Relaxed structures: In2Ga2P3Bi

The amount of Sn in In2Ga2P3Bi was varied, by putting it in place of one In atom (next to 4 P) in cells of 32 and 16 atoms. In each cell the atoms and the lattice relaxed.

Sn substituting for In (next to 4 P) in In2Ga2P3Bi (Cm), 12.5% Sn, relaxed in PBEsol:
32
Lattice="-7.0674 -5.9944 0.0367 -5.7084 1.9565 -7.1206 1.3382 -8.0102 -7.2276" pbc="T T T"
Ga -8.031 -10.054 -12.715
P -6.043 -6.025 -11.875
Ga -5.375 -4.065 -10.752
Ga -5.457 -8.005 -10.723
Bi -2.696 -7.906 -10.679
Bi -9.684 -10.16 -10.557
Bi -9.83 -6.012 -10.387
In -8.818 -8.097 -8.779
In -8.575 -4.004 -8.817
In -1.652 -6.103 -8.711
P -6.182 -12.132 -8.561
P -6.287 -8.081 -8.491
P -6.091 -3.993 -8.495
In -5.62 -10.106 -7.09
In -5.608 -6.054 -7.084
In -5.599 -1.952 -7.041
Sn -5.522 1.837 -6.874
P -9.906 -3.985 -6.722
P -3.073 -9.995 -6.629
P -3.066 -6.026 -6.614
P -3.029 -1.994 -6.639
Ga -9.379 -5.966 -5.553
Ga -2.41 -4.006 -5.518
Ga -2.553 -8.011 -5.409
P -7.161 -10.054 -4.933
P -7.117 -6.022 -4.903
P -7.099 -1.987 -4.84
Ga -6.796 -8.049 -3.638
Ga -6.676 -4.035 -3.595
Bi -3.963 -3.924 -3.317
In -3.113 -1.846 -1.565
P -0.582 -1.968 -1.46

Sn substituting for In (next to 4 P) in In2Ga2P3Bi (Cm), 25% Sn, relaxed in PBEsol:
16
Lattice="-7.1867 1.9858 0.1799 -0.0077 7.9171 -0.0374 1.5075 -3.9258 -7.1029" pbc="T T T"
In -5.583 2.009 -6.84
P -2.797 -1.989 -6.708
Sn -5.457 6.059 -6.6
P -3 2.012 -6.471
Ga -2.248 -0.032 -5.503
Ga -2.425 4.038 -5.374
P 0.024 0.02 -4.846
P -0.218 3.98 -4.69
Ga 0.404 2.006 -3.54
Ga 0.336 5.969 -3.524
Bi -4.064 -0.154 -3.432
Bi -4.053 4.081 -3.225
In -2.974 1.877 -1.742
In -3.037 6.061 -1.422
P -0.471 1.915 -1.348
P -0.489 6.048 -1.271
